Magnetic moments of Ni2Sb3O7 (Cmc21)

The starting structure is that of Mn2Bi3O7 (Cmc21), with Mn replaced by Ni, and Bi replaced by Sb.

VASP relaxed the atoms and the lattice in PBE+U, with PBE PAW potentials (O, Ni_pv, Sb), a 520 eV cutoff, Gaussian smearing of 0.05 eV, U = 6.2 eV on Ni d and 4×4×4 k-points along the computed cell's own vectors. r2SCAN was run once at that geometry, with no U, from the same starting spins. The spins are collinear and spin–orbit coupling is left out, so no moment has an orbital part. An atom's moment is the part within a sphere round it, so the atoms' moments needn't add up to the cell's. In a test, such moments on V to Ni lay typically 0.2 to 0.4 μB from measured ordered moments. In a test, a search of spin orders like the one below ended with antiparallel spins for three in four known antiferromagnets, and with parallel ones for seven in eight ferromagnets.

Computing times, on virtual CPUs of a shared server
Method | k-points | Work | Runs | Total CPU time
PBE+U (VASP) | 4×4×4 | 1 cell of 24 atoms, relaxed | 18 | 15 h
r2SCAN (VASP) | 4×4×4 | 1 cell of 24 atoms, fixed geometry | 1 | 2.3 h
A total includes any relaxation, mostly from another method's geometry, and further runs for band edges, spin states, other properties or references, whose cells and meshes can differ.

A machine-learned potential finds that the relaxed structure, once disturbed, distorts and gains about 63 meV per atom or more. In a metal, r2SCAN tends to overstate moments. The PBE+U formation energy is against the pure elements, each relaxed by the same method but with no U on Ni. It includes the fitted corrections of Wang et al. (2021) that the Materials Project uses: −0.687 eV for each O and −2.541 eV for each Ni. In a test on known compounds, such values lay typically 0.05 eV per atom from measured enthalpies, and over 0.18 in one case of ten. It doesn't show whether the crystal is stable against other compounds.

The crystal is orthorhombic (Cmc21). Its 24-atom cell in JSON:
{"lattice_angstrom": [[9.5927, -2.8524, 0.0], [9.5927, 2.8524, 0.0], [0.0, 0.0, 5.8826]], "species": ["O", "O", "O", "O", "O", "O", "O", "O", "O", "O", "O", "O", "O", "O", "Ni", "Ni", "Ni", "Ni", "Sb", "Sb", "Sb", "Sb", "Sb", "Sb"], "fractional": [[0.7814, 0.2186, 0.4771], [0.2186, 0.7814, 0.9771], [0.0964, 0.3417, 0.4938], [0.6583, 0.9036, 0.4938], [0.9036, 0.6583, 0.9938], [0.3417, 0.0964, 0.9938], [0.6424, 0.643, 0.7444], [0.357, 0.3576, 0.7444], [0.3576, 0.357, 0.2444], [0.643, 0.6424, 0.2444], [0.1056, 0.0865, 0.7327], [0.9135, 0.8944, 0.7327], [0.8944, 0.9135, 0.2327], [0.0865, 0.1056, 0.2327], [0.3594, 0.8661, 0.9966], [0.1339, 0.6406, 0.9966], [0.6406, 0.1339, 0.4966], [0.8661, 0.3594, 0.4966], [0.1375, 0.8625, 0.6248], [0.8625, 0.1375, 0.1248], [0.929, 0.4368, 0.9966], [0.5632, 0.071, 0.9966], [0.071, 0.5632, 0.4966], [0.4368, 0.929, 0.4966]]}

Spin moments in μB, in the same order of atoms:
PBE+U: 0.00 0.00 −0.03 0.03 −0.03 0.03 0.00 0.00 0.00 0.00 0.00 0.00 0.00 0.00 1.76 −1.76 1.76 −1.76 0.00 0.00 0.00 0.00 0.00 0.00
r2SCAN: 0.00 0.00 −0.05 0.05 −0.05 0.05 0.00 0.00 0.00 0.00 0.00 0.00 0.00 0.00 1.62 −1.62 1.62 −1.62 0.00 0.00 0.00 0.00 0.00 0.00

Net spin moment of the 24-atom cell: PBE+U gives 0.00 μB, r2SCAN gives 0.00 μB
Formation energy: PBE+U gives −1.427 eV/atom
Volume: PBE+U gives 13.41 Å³ per atom

In PBE+U the state given has antiparallel spins that cancel, and no gap or one of under 0.1 eV. Its spins started with sizes of 1 μB on Ni. The crystal was first relaxed from a start with parallel spins, and two other patterns of signs were then tried at that geometry. The lower lay 39 meV per atom of Ni below the first state, so it was relaxed in its turn and is the one given. The first had parallel spins, with a net moment of 8.39 μB for this cell. An order that wasn't tried may lie lower. The relaxation kept the symmetry of the atoms and their starting spins. Any distortions of under 0.02 Å were then averaged out.